Trigonal CuSbTe2 from first principles

The starting structure is that of MgTe (P6_3mc), with Mg replaced by equal parts of Cu and Sb in one ordered arrangement.

We optimised the atoms and lattice with plane-wave PBEsol in GPAW, keeping the symmetry. For comparison we relaxed it with the machine-learned potential PET-OMat-S and LDA (VASP).

Computing times, on virtual CPUs of a shared server
Method | k-points | One run
PBEsol (GPAW) | 10×10×5 | 92 s on 2 CPUs
LDA (VASP) | 10×10×5 | not given
r2SCAN (GPAW) | 10×10×5 | 3.2 min on 2 CPUs
PET-OMat-S | n/a | under 1 s on 1 CPU
One run is the wall time to compute the 4-atom cell from scratch, at fixed geometry with those k-points, plus any analysis of its bands, orbitals and charges, which differs between methods.

A machine-learned potential finds that this structure, once disturbed, distorts and gains at least 134 meV per atom. The density of states is a broadened average over interpolated bands, and can be 20% or more from the value at the Fermi level itself. The Fermi velocity is from interpolated bands, which at times puts it 10 to 20% too low.

The crystal is trigonal, P3m1 (No. 156), with a = 4.253 Å, c = 7.768 Å. Its sites are Cu 1b (1/3, 2/3, 0.979); Sb 1c (2/3, 1/3, 0.533); Te 1b (1/3, 2/3, 0.310), 1c (2/3, 1/3, 0.918).

At 0 K, local-orbital LDA in the program CP2K finds a vibration that is very soft or unstable. In PBEsol it is unstable against its elements.

Formation energy (eV/atom): PBEsol gives 0.127, PET-OMat-S gives 0.076, LDA gives 0.140
Volume per atom (Å³): PBEsol gives 30.42, PET-OMat-S gives 32.28, LDA gives 29.73
Density of states at E_F (states/eV per atom): PBEsol gives 0.45, LDA gives 0.47
Highest phonon at Γ (cm⁻¹): PET-OMat-S gives 179
Mean Fermi velocity (10⁵ m/s): PBEsol gives 4.2, LDA gives 4.3

It has no band gap in PBEsol, and the states at the Fermi level are mainly Te p and Sb p.